Relaxed structures: AlN

The crystal structure of AlN was changed from wurtzite to WC type, P63/mmc or NiAs type. The composition was held, and the atoms and the lattice relaxed within each structure's symmetry.

AlN (P-6m2), unstable to distortion according to a learned potential, relaxed in PBE (VASP):
{"group": "P-6m2", "cell": {"a": 2.837, "c": 2.583}, "sites": [["Al", "1a", 0, 0, 0], ["N", "1d", "1/3", "2/3", 0.5]]}

AlN (P63/mmc), started as NiAs type, relaxed in PBE (VASP):
{"group": "P6_3/mmc", "cell": {"a": 2.855, "c": 4.881}, "sites": [["Al", "2a", 0, 0, 0], ["N", "2c", "1/3", "2/3", 0.25]]}
